Monoclinic Cu2TiS3 from first principles

This crystal was built from Cu2SnS3 (Cc) by replacing Sn by Ti.

PBEsol: plane-wave DFT (VASP), gave the structure
HSE06: hybrid DFT (VASP), at the PBEsol geometry
PET-OMAD-S: machine-learned potential, relaxed for itself

Computing times, on virtual CPUs of a shared AMD EPYC server
Method | k-points | One run
PBEsol (VASP) | 6×6×5 | not given
HSE06 (VASP) | 3×3×3 | not given
PET-OMAD-S | n/a | under 1 s on 1 CPU
PBEsol+DMFT (w2dynamics) | 6×6×6 | 6.2 min on 16 CPUs
One run is the wall time to compute the 12-atom cell from scratch, at fixed geometry with those k-points, plus any analysis of its bands, orbitals and charges, which differs between methods. DMFT's k-points and times are for primitive cells, which can have fewer atoms, and one run covers its bands and all the iterations of its loop.

The formation energy's elemental references include the S8 molecule.

Property | Method and value
Band gap (eV) | PBEsol gives 0.49, HSE06 gives 1.30
Formation energy (eV/atom) | PBEsol gives −0.757, PET-OMAD-S gives −0.761
Volume per atom (Å³) | PBEsol gives 18.07, PET-OMAD-S gives 17.94
Bulk modulus (GPa) | PET-OMAD-S gives 81
Harmonic-mean electron mass (m_e) | PBEsol gives 0.895
Harmonic-mean hole mass (m_e) | PBEsol gives 0.72

In PBEsol the gap is indirect; the valence edge is mainly Cu d and S p; the conduction edge is mainly Ti d. Dynamical mean-field theory (PBEsol+DMFT in w2dynamics; U = 3.7 eV and J = 0.57 eV on Ti d; a static U of 3 eV on S p) describes the paramagnet at 600 K. Such results depend on U and J, and a gap is typically 0.6 eV off. The paramagnet is an insulator, whose states are 12% Ti d just below the gap and 77% just above. It has a gap of about 0.5 eV and no large unscreened d moment.

At 0 K, PET-OMAD-S finds no imaginary vibration at the zone centre.

{"space_group": "Cc (No. 9)", "abc_angstrom": [6.369, 11.052, 6.519], "angles": [90, 109.1, 90], "sites": [["S", "4a", 0.3692, 0.0883, 0.1214], ["S", "4a", 0.3846, 0.2452, 0.6247], ["S", "4a", 0.3859, 0.4155, 0.1192], ["Cu", "4a", 0.4849, 0.4136, 0.4845], ["Cu", "4a", 0.01, 0.251, 0.4903], ["Ti", "4a", 0.0127, 0.4191, 0.0006]]}

Ti has 4 S at 2.25 to 2.34 Å; Cu has 4 S at 2.25 to 2.31 Å.